Relaxed structures: Y2SeS

In Y2SeS, every Y atom was replaced by Zn, In or Bi. Each began in the structure of Y2SeS, and the atoms and the lattice relaxed within its symmetry.

Y2SeS (R3m), relaxed in GAM (VASP):
{"group": "R3m", "cell": {"a": 3.939, "c": 20.885}, "sites": [["S", "3a", 0, 0, 0.4039], ["Se", "3a", 0, 0, 0.5758], ["Y", "3a", 0, 0, 0.0009], ["Y", "3a", 0, 0, 0.8148]]}

Y2SeS (R3m), relaxed in LDA (CP2K):
{"group": "R3m", "cell": {"a": 3.811, "c": 20.229}, "sites": [["S", "3a", 0, 0, 0.5942], ["Se", "3a", 0, 0, 0.425], ["Y", "3a", 0, 0, 0.0004], ["Y", "3a", 0, 0, 0.1849]]}

Zn2SeS (R3m), unstable to distortion according to a learned potential, relaxed in PBEsol (our DFT code):
{"group": "R3m", "cell": {"a": 3.603, "c": 18.577}, "sites": [["S", "3a", 0, 0, 0.4036], ["Se", "3a", 0, 0, 0.576], ["Zn", "3a", 0, 0, 0.8207], ["Zn", "3a", 0, 0, 0.995]]}

In2SeS (R3m), relaxed in PBEsol (our DFT code):
{"group": "R3m", "cell": {"a": 3.902, "c": 21.716}, "sites": [["In", "3a", 0, 0, 0.0056], ["In", "3a", 0, 0, 0.1792], ["S", "3a", 0, 0, 0.6063], ["Se", "3a", 0, 0, 0.4135]]}

In2SeS (R3m), relaxed in GAM (VASP) (doubtful: it relaxed to a cell whose proportions differ from the given one's by over 8%):
{"group": "R3m", "cell": {"a": 4.065, "c": 24.651}, "sites": [["In", "3a", 0, 0, 0.8043], ["In", "3a", 0, 0, 0.9932], ["S", "3a", 0, 0, 0.3948], ["Se", "3a", 0, 0, 0.6031]]}

In2SeS (R3m), relaxed in r2SCAN (our DFT code):
{"group": "R3m", "cell": {"a": 3.927, "c": 22.416}, "sites": [["In", "3a", 0, 0, 0.0061], ["In", "3a", 0, 0, 0.1788], ["S", "3a", 0, 0, 0.6092], ["Se", "3a", 0, 0, 0.4105]]}

In2SeS (R3m), relaxed in HSE06 (our DFT code):
{"group": "R3m", "cell": {"a": 3.919, "c": 22.629}, "sites": [["In", "3a", 0, 0, 0.825], ["In", "3a", 0, 0, 0.9942], ["S", "3a", 0, 0, 0.3874], ["Se", "3a", 0, 0, 0.5887]]}

Bi2SeS (R3m), unstable to distortion according to a learned potential, relaxed in GAM (VASP):
{"group": "R3m", "cell": {"a": 3.992, "c": 25.405}, "sites": [["Bi", "3a", 0, 0, 0.0061], ["Bi", "3a", 0, 0, 0.18], ["S", "3a", 0, 0, 0.6037], ["Se", "3a", 0, 0, 0.4148]]}

Bi2SeS (R3m), unstable to distortion according to a learned potential, relaxed in r2SCAN (our DFT code):
{"group": "R3m", "cell": {"a": 3.854, "c": 24.567}, "sites": [["Bi", "3a", 0, 0, 0.0064], ["Bi", "3a", 0, 0, 0.1792], ["S", "3a", 0, 0, 0.5985], ["Se", "3a", 0, 0, 0.4205]]}

Bi2SeS (R3m), unstable to distortion according to a learned potential, relaxed in HSE06 (our DFT code):
{"group": "R3m", "cell": {"a": 3.818, "c": 24.54}, "sites": [["Bi", "3a", 0, 0, 0.0064], ["Bi", "3a", 0, 0, 0.1789], ["S", "3a", 0, 0, 0.5982], ["Se", "3a", 0, 0, 0.4211]]}

Bi2SeS (R3m), unstable to distortion according to a learned potential, relaxed in LDA (CP2K):
{"group": "R3m", "cell": {"a": 3.805, "c": 24.12}, "sites": [["Bi", "3a", 0, 0, 0.8206], ["Bi", "3a", 0, 0, 0.9935], ["S", "3a", 0, 0, 0.4038], ["Se", "3a", 0, 0, 0.5775]]}

In2SeS (R3m), held on the lattice of Y2SeS, relaxed in PBEsol (our DFT code):
{"group": "R3m", "cell": {"a": 3.852, "c": 20.414}, "sites": [["In", "3a", 0, 0, 0.8197], ["In", "3a", 0, 0, 0.9952], ["S", "3a", 0, 0, 0.3989], ["Se", "3a", 0, 0, 0.5817]]}

In2SeS (R3m), held on the lattice of Y2SeS, relaxed in GAM (VASP):
{"group": "R3m", "cell": {"a": 3.939, "c": 20.887}, "sites": [["In", "3a", 0, 0, 0.8202], ["In", "3a", 0, 0, 0.995], ["S", "3a", 0, 0, 0.3945], ["Se", "3a", 0, 0, 0.5858]]}

In2SeS (R3m), held on the lattice of Y2SeS, relaxed in r2SCAN (our DFT code):
{"group": "R3m", "cell": {"a": 3.91, "c": 20.603}, "sites": [["In", "3a", 0, 0, 0.8199], ["In", "3a", 0, 0, 0.9949], ["S", "3a", 0, 0, 0.396], ["Se", "3a", 0, 0, 0.5845]]}

In2SeS (R3m), held on the lattice of Y2SeS, relaxed in HSE06 (our DFT code):
{"group": "R3m", "cell": {"a": 3.897, "c": 20.5}, "sites": [["In", "3a", 0, 0, 0.005], ["In", "3a", 0, 0, 0.1798], ["S", "3a", 0, 0, 0.6051], ["Se", "3a", 0, 0, 0.4147]]}
